Relaxed structures: VTi3C3N

One point defect at a time was put into VTi3C3N: C vacancy (site 1 of 3); C-on-N antisite. The perfect cell has 32 atoms. Its lattice was held, and the atoms relaxed.

A neutral C vacancy (site 1 of 3) in VTi3C3N (R3m), 32-atom cell, relaxed in r2SCAN:
{"group": "R3m", "cell": {"a": 6.026, "c": 29.428}, "sites": [["C", "3a", 0, 0, 0.4985], ["C", "3a", 0, 0, 0.7515], ["C", "9b", 0.0004, 0.5002, 0.2505], ["C", "9b", 0.1669, 0.3337, 0.0846], ["C", "9b", 0.1673, 0.3346, 0.8314], ["N", "3a", 0, 0, 0.9998], ["N", "9b", 0.002, 0.501, 0.0007], ["Ti", "3a", 0, 0, 0.3773], ["Ti", "3a", 0, 0, 0.6231], ["Ti", "3a", 0, 0, 0.874], ["Ti", "9b", 0.0015, 0.5008, 0.3771], ["Ti", "9b", 0.0096, 0.5048, 0.6261], ["Ti", "9b", 0.1714, 0.3429, 0.205], ["V", "3a", 0, 0, 0.1258], ["V", "9b", 0.1684, 0.3368, 0.458]]}

A neutral C vacancy (site 1 of 3) in VTi3C3N (R3m), 32-atom cell, relaxed in PBEsol:
{"group": "R3m", "cell": {"a": 5.98, "c": 29.229}, "sites": [["C", "3a", 0, 0, 0.2484], ["C", "3a", 0, 0, 0.5016], ["C", "9b", 0.0003, 0.5001, 0.2486], ["C", "9b", 0.001, 0.5005, 0.502], ["C", "9b", 0.1669, 0.3337, 0.0831], ["N", "3a", 0, 0, 0.0002], ["N", "9b", 0.1675, 0.335, 0.3327], ["Ti", "3a", 0, 0, 0.1259], ["Ti", "3a", 0, 0, 0.3764], ["Ti", "3a", 0, 0, 0.6231], ["Ti", "9b", 0.009, 0.5045, 0.1281], ["Ti", "9b", 0.1673, 0.3346, 0.9566], ["Ti", "9b", 0.1714, 0.3428, 0.7071], ["V", "3a", 0, 0, 0.8743], ["V", "9b", 0.0026, 0.5013, 0.8754]]}

A neutral C-on-N antisite in VTi3C3N (R3m), 32-atom cell, relaxed in r2SCAN:
{"group": "R3m", "cell": {"a": 6.026, "c": 29.428}, "sites": [["C", "3a", 0, 0, 0.0007], ["C", "3a", 0, 0, 0.25], ["C", "3a", 0, 0, 0.4978], ["C", "3a", 0, 0, 0.7517], ["C", "9b", 0, 0.5, 0.4978], ["C", "9b", 0.0008, 0.5004, 0.2503], ["C", "9b", 0.1669, 0.3338, 0.0848], ["N", "9b", 0.0001, 0.5, 0.0007], ["Ti", "3a", 0, 0, 0.3777], ["Ti", "3a", 0, 0, 0.624], ["Ti", "3a", 0, 0, 0.873], ["Ti", "9b", 0.0002, 0.5001, 0.6248], ["Ti", "9b", 0.0003, 0.5001, 0.8732], ["Ti", "9b", 0.1668, 0.3335, 0.7103], ["V", "3a", 0, 0, 0.1249], ["V", "9b", 0.0003, 0.5001, 0.1249]]}

A neutral C-on-N antisite in VTi3C3N (R3m), 32-atom cell, relaxed in PBEsol:
{"group": "R3m", "cell": {"a": 5.98, "c": 29.229}, "sites": [["C", "3a", 0, 0, 0.2482], ["C", "3a", 0, 0, 0.5022], ["C", "3a", 0, 0, 0.7501], ["C", "3a", 0, 0, 0.9992], ["C", "9b", 0.0004, 0.5002, 0.2484], ["C", "9b", 0.1667, 0.3334, 0.8356], ["C", "9b", 0.167, 0.334, 0.0832], ["N", "9b", 0.1667, 0.3334, 0.3326], ["Ti", "3a", 0, 0, 0.1268], ["Ti", "3a", 0, 0, 0.3757], ["Ti", "3a", 0, 0, 0.6227], ["Ti", "9b", 0.0001, 0.5001, 0.3751], ["Ti", "9b", 0.1667, 0.3334, 0.46], ["Ti", "9b", 0.1667, 0.3335, 0.9566], ["V", "3a", 0, 0, 0.8752], ["V", "9b", 0.1669, 0.3338, 0.2085]]}
